Orthorhombic IrNi2Cu from first principles

The starting structure is that of NiPt (P4/mmm), with Pt replaced by equal parts of Ir and Cu in one ordered arrangement.

The geometry is from PBEsol (VASP, 500 eV cutoff) under symmetry constraints. Values from the machine-learned potential PET-OMat-S follow a separate relaxation.

Computing times, on virtual CPUs of a shared server
Method | k-points | One run
PBEsol (VASP) | 16×11×8 | 3.2 min on 1 CPU
PET-OMat-S | n/a | under 1 s on 1 CPU
One run is the wall time to compute the 4-atom cell from scratch, at fixed geometry with those k-points, plus any analysis of its bands, orbitals and charges, which differs between methods.

The density of states is a broadened average over interpolated bands, and can be 20% or more from the value at the Fermi level itself. The properties listed below are for a state with no moment on Ni. The Fermi velocity is from interpolated bands, which at times puts it 10 to 20% too low.

The crystal is orthorhombic (Pmmm). Its primitive cell in JSON:
{"lattice_angstrom": [[2.5776, 0.0, 0.0], [0.0, 3.557, 0.0], [0.0, 0.0, 5.0862]], "species": ["Ni", "Ni", "Cu", "Ir"], "fractional": [[0.5, 0.5, 0.2503], [0.5, 0.5, 0.7497], [0.0, 0.0, 0.0], [0.0, 0.0, 0.5]]}

At 0 K, PBEsol finds no imaginary vibration at the zone centre. In PBEsol it is unstable against its elements.

Property | PBEsol | PET-OMat-S
Formation energy (eV/atom) | 0.047 | 0.042
Volume per atom (Å³) | 11.66 | 12.09
Bulk modulus (GPa) | n/a | 202
Density of states at E_F (states/eV per atom) | 1.41 | n/a
Highest phonon at Γ (cm⁻¹) | 260 | 247
Mean Fermi velocity (10⁵ m/s) | 2.0 | n/a

It has no band gap in PBEsol, and the states at the Fermi level are mainly Ni d and Ir d.